Relaxed structures: NbCoMo4

Biaxial strain was applied to NbCoMo4 in the (001) plane. Positive strain is tensile. Indices refer to the conventional cell of the ordered crystal (Cmm2). The atoms and the rest of the lattice relaxed, so that the only stress is the imposed one.

NbCoMo4 (Cmm2), relaxed in HISS:
{"group": "Cmm2", "cell": {"a": 3.205, "b": 4.284, "c": 12.902}, "sites": [["Co", "2b", 0, 0.5, 0.4962], ["Mo", "2a", 0, 0, 0.0064], ["Mo", "2a", 0, 0, 0.351], ["Mo", "2a", 0, 0, 0.6429], ["Mo", "2b", 0, 0.5, 0.1786], ["Nb", "2b", 0, 0.5, 0.8248]]}

NbCoMo4 (Cmm2), relaxed in HSE06:
{"group": "Cmm2", "cell": {"a": 3.218, "b": 4.288, "c": 12.901}, "sites": [["Co", "2b", 0, 0.5, 0.4962], ["Mo", "2a", 0, 0, 0.0062], ["Mo", "2a", 0, 0, 0.3513], ["Mo", "2a", 0, 0, 0.6429], ["Mo", "2b", 0, 0.5, 0.1788], ["Nb", "2b", 0, 0.5, 0.8246]]}

NbCoMo4 (Cmm2), +0.8% biaxial strain in the (001) plane, relaxed in r2SCAN:
{"group": "Cmm2", "cell": {"a": 3.263, "b": 4.352, "c": 12.833}, "sites": [["Co", "2b", 0, 0.5, 0.5036], ["Mo", "2a", 0, 0, 0.3574], ["Mo", "2a", 0, 0, 0.6482], ["Mo", "2a", 0, 0, 0.994], ["Mo", "2b", 0, 0.5, 0.8211], ["Nb", "2b", 0, 0.5, 0.1757]]}

NbCoMo4 (Cmm2), +0.8% biaxial strain in the (001) plane, relaxed in PBEsol:
{"group": "Cmm2", "cell": {"a": 3.243, "b": 4.324, "c": 12.742}, "sites": [["Co", "2b", 0, 0.5, 0.4966], ["Mo", "2a", 0, 0, 0.0057], ["Mo", "2a", 0, 0, 0.3515], ["Mo", "2a", 0, 0, 0.6433], ["Mo", "2b", 0, 0.5, 0.1785], ["Nb", "2b", 0, 0.5, 0.8245]]}

NbCoMo4 (Cmm2), +0.8% biaxial strain in the (001) plane, relaxed in HISS:
{"group": "Cmm2", "cell": {"a": 3.23, "b": 4.318, "c": 12.819}, "sites": [["Co", "2b", 0, 0.5, 0.5038], ["Mo", "2a", 0, 0, 0.357], ["Mo", "2a", 0, 0, 0.649], ["Mo", "2a", 0, 0, 0.9935], ["Mo", "2b", 0, 0.5, 0.8215], ["Nb", "2b", 0, 0.5, 0.1752]]}

NbCoMo4 (Cmm2), +1.6% biaxial strain in the (001) plane, relaxed in r2SCAN:
{"group": "Cmm2", "cell": {"a": 3.289, "b": 4.386, "c": 12.731}, "sites": [["Co", "2b", 0, 0.5, 0.5035], ["Mo", "2a", 0, 0, 0.3575], ["Mo", "2a", 0, 0, 0.648], ["Mo", "2a", 0, 0, 0.9941], ["Mo", "2b", 0, 0.5, 0.8212], ["Nb", "2b", 0, 0.5, 0.1758]]}

NbCoMo4 (Cmm2), +1.6% biaxial strain in the (001) plane, relaxed in PBEsol:
{"group": "Cmm2", "cell": {"a": 3.269, "b": 4.359, "c": 12.642}, "sites": [["Co", "2b", 0, 0.5, 0.4967], ["Mo", "2a", 0, 0, 0.0056], ["Mo", "2a", 0, 0, 0.3517], ["Mo", "2a", 0, 0, 0.6432], ["Mo", "2b", 0, 0.5, 0.1785], ["Nb", "2b", 0, 0.5, 0.8243]]}

NbCoMo4 (Cmm2), +1.6% biaxial strain in the (001) plane, relaxed in HISS:
{"group": "Cmm2", "cell": {"a": 3.256, "b": 4.352, "c": 12.692}, "sites": [["Co", "2b", 0, 0.5, 0.5035], ["Mo", "2a", 0, 0, 0.3574], ["Mo", "2a", 0, 0, 0.6483], ["Mo", "2a", 0, 0, 0.9936], ["Mo", "2b", 0, 0.5, 0.8216], ["Nb", "2b", 0, 0.5, 0.1755]]}

NbCoMo4 (Cmm2), +2.4% biaxial strain in the (001) plane, relaxed in r2SCAN:
{"group": "Cmm2", "cell": {"a": 3.315, "b": 4.421, "c": 12.627}, "sites": [["Co", "2b", 0, 0.5, 0.4966], ["Mo", "2a", 0, 0, 0.0059], ["Mo", "2a", 0, 0, 0.3522], ["Mo", "2a", 0, 0, 0.6425], ["Mo", "2b", 0, 0.5, 0.1788], ["Nb", "2b", 0, 0.5, 0.8241]]}

NbCoMo4 (Cmm2), +2.4% biaxial strain in the (001) plane, relaxed in PBEsol:
{"group": "Cmm2", "cell": {"a": 3.295, "b": 4.393, "c": 12.541}, "sites": [["Co", "2b", 0, 0.5, 0.4967], ["Mo", "2a", 0, 0, 0.0056], ["Mo", "2a", 0, 0, 0.3518], ["Mo", "2a", 0, 0, 0.6431], ["Mo", "2b", 0, 0.5, 0.1785], ["Nb", "2b", 0, 0.5, 0.8243]]}

NbCoMo4 (Cmm2), +2.4% biaxial strain in the (001) plane, relaxed in HISS:
{"group": "Cmm2", "cell": {"a": 3.282, "b": 4.386, "c": 12.604}, "sites": [["Co", "2b", 0, 0.5, 0.4966], ["Mo", "2a", 0, 0, 0.0064], ["Mo", "2a", 0, 0, 0.3517], ["Mo", "2a", 0, 0, 0.6426], ["Mo", "2b", 0, 0.5, 0.1782], ["Nb", "2b", 0, 0.5, 0.8246]]}

NbCoMo4 (Cmm2), +2.4% biaxial strain in the (001) plane, relaxed in HSE06:
{"group": "Cmm2", "cell": {"a": 3.295, "b": 4.391, "c": 12.616}, "sites": [["Co", "2b", 0, 0.5, 0.4966], ["Mo", "2a", 0, 0, 0.0061], ["Mo", "2a", 0, 0, 0.3516], ["Mo", "2a", 0, 0, 0.6429], ["Mo", "2b", 0, 0.5, 0.1784], ["Nb", "2b", 0, 0.5, 0.8244]]}

NbCoMo4 (Cmm2), +2.4% biaxial strain in the (001) plane, other dimensions held, relaxed in r2SCAN:
{"group": "Cmm2", "cell": {"a": 3.315, "b": 4.421, "c": 12.93}, "sites": [["Co", "2b", 0, 0.5, 0.4961], ["Mo", "2a", 0, 0, 0.0064], ["Mo", "2a", 0, 0, 0.3518], ["Mo", "2a", 0, 0, 0.6423], ["Mo", "2b", 0, 0.5, 0.179], ["Nb", "2b", 0, 0.5, 0.8243]]}

NbCoMo4 (Cmm2), +2.4% biaxial strain in the (001) plane, other dimensions held, relaxed in PBEsol:
{"group": "Cmm2", "cell": {"a": 3.295, "b": 4.393, "c": 12.841}, "sites": [["Co", "2b", 0, 0.5, 0.4963], ["Mo", "2a", 0, 0, 0.0061], ["Mo", "2a", 0, 0, 0.3515], ["Mo", "2a", 0, 0, 0.6429], ["Mo", "2b", 0, 0.5, 0.1787], ["Nb", "2b", 0, 0.5, 0.8245]]}

NbCoMo4 (Cmm2), +2.4% biaxial strain in the (001) plane, other dimensions held, relaxed in HISS:
{"group": "Cmm2", "cell": {"a": 3.282, "b": 4.386, "c": 12.905}, "sites": [["Co", "2b", 0, 0.5, 0.496], ["Mo", "2a", 0, 0, 0.0069], ["Mo", "2a", 0, 0, 0.3506], ["Mo", "2a", 0, 0, 0.6431], ["Mo", "2b", 0, 0.5, 0.1784], ["Nb", "2b", 0, 0.5, 0.825]]}
